MgGe2O3 (P4mm)

MgGe2O3 was derived from MgSn2O3 (P4mm; itself made from SnO by substitution) by replacing Sn by Ge.

VASP relaxed the cell in rev-vdW-DF2, with PBE PAW potentials (O, Mg, Ge_d), a 520 eV cutoff, Gaussian smearing of 0.02 eV. That geometry also served for the hybrid HSE06@PBE (GPAW) and r2SCAN (VASP).

Computing times, on virtual CPUs of a shared server
Method | k-points | One run
rev-vdW-DF2 (VASP) | 7×7×2 | not given
r2SCAN (VASP) | 7×7×2 | not given
HSE06@PBE (GPAW) | 4×4×1 | 1.7 min on 4 CPUs
One run is the wall time to compute the 12-atom cell from scratch, at fixed geometry with those k-points, plus any analysis of its bands, orbitals and charges, which differs between methods.

A machine-learned potential finds that this structure, once disturbed, distorts and gains at least 140 meV per atom. The HSE06@PBE k-mesh misses a band edge, which was reached by a step of 0.15 eV along the rev-vdW-DF2 bands. In rev-vdW-DF2, the valence edge lies off the points of symmetry and was only roughly located, which at times puts the hole mass 10% or more off.

The crystal is tetragonal, P4mm (No. 99), with a = 3.732 Å, c = 13.125 Å. Its sites are O 2c (0, 1/2, 0.0045), 2c (0, 1/2, 0.3405), 2c (0, 1/2, 0.6671); Mg 1a (0, 0, 0.0480), 1a (0, 0, 0.7089); Ge 1b (1/2, 1/2, 0.2681), 1a (0, 0, 0.4216), 1b (1/2, 1/2, 0.5962), 1b (1/2, 1/2, 0.9329). Mg has 4 O at 1.94 to 1.95 Å; Ge has 4 O at 2.08 to 2.15 Å.

Property | Method and value
Band gap (eV) | rev-vdW-DF2 gives 1.06, HSE06@PBE gives 1.90, r2SCAN gives 1.30
Formation energy (eV/atom) | rev-vdW-DF2 gives −1.608
Volume per atom (Å³) | rev-vdW-DF2 gives 15.23
Harmonic-mean electron mass (m_e) | rev-vdW-DF2 gives 0.522
Harmonic-mean hole mass (m_e) | rev-vdW-DF2 gives 1.32

In rev-vdW-DF2 the gap is indirect; the valence edge is mainly O p and Ge s. Local-orbital LDA in the program CP2K disagrees on the volume per atom, giving 13.97 Å³.